Relaxed structures: GeSi2O6

Biaxial strain was applied to GeSi2O6 in the (100) plane. Positive strain is tensile. Indices refer to the conventional cell of the ordered crystal (C2). On the hexagonal axes of the simpler crystal in which Si and Ge aren't told apart, (100) is of the type {10-10}. The atoms and the rest of the lattice relaxed, so that the only stress is the imposed one.

GeSi2O6 (C2), -0.75% biaxial strain in the (100) plane, relaxed in PBE (GPAW):
{"group": "C2", "cell": {"a": 8.84, "b": 4.962, "c": 5.544, "beta": 90.56}, "sites": [["Ge", "2a", 0, 0.4647, 0], ["O", "4c", 0.0656, 0.671, 0.7628], ["O", "4c", 0.1446, 0.2525, 0.1134], ["O", "4c", 0.213, 0.0758, 0.5598], ["Si", "4c", 0.2313, 0.7684, 0.6636]]}

GeSi2O6 (C2), -1.5% biaxial strain in the (100) plane, relaxed in PBE (GPAW):
{"group": "C2", "cell": {"a": 8.884, "b": 4.924, "c": 5.502, "beta": 90.44}, "sites": [["Ge", "2a", 0, 0.4612, 0], ["O", "4c", 0.0664, 0.6702, 0.7626], ["O", "4c", 0.1439, 0.2475, 0.1137], ["O", "4c", 0.2139, 0.082, 0.5658], ["Si", "4c", 0.2314, 0.7697, 0.6643]]}

GeSi2O6 (C2), -2.25% biaxial strain in the (100) plane, relaxed in PBE (GPAW):
{"group": "C2", "cell": {"a": 8.93, "b": 4.887, "c": 5.46, "beta": 90.35}, "sites": [["Ge", "2a", 0, 0.4579, 0], ["O", "4c", 0.0673, 0.6696, 0.7625], ["O", "4c", 0.1431, 0.2425, 0.1143], ["O", "4c", 0.2151, 0.0879, 0.5716], ["Si", "4c", 0.2316, 0.771, 0.6649]]}

GeSi2O6 (C2), -2.25% biaxial strain in the (100) plane, other dimensions held, relaxed in PBE (GPAW):
{"group": "C2", "cell": {"a": 8.802, "b": 4.887, "c": 5.46, "beta": 90.65}, "sites": [["Ge", "2a", 0, 0.4585, 0], ["O", "4c", 0.0626, 0.6691, 0.7583], ["O", "4c", 0.1465, 0.2429, 0.1097], ["O", "4c", 0.2133, 0.0876, 0.5696], ["Si", "4c", 0.2295, 0.7711, 0.664]]}
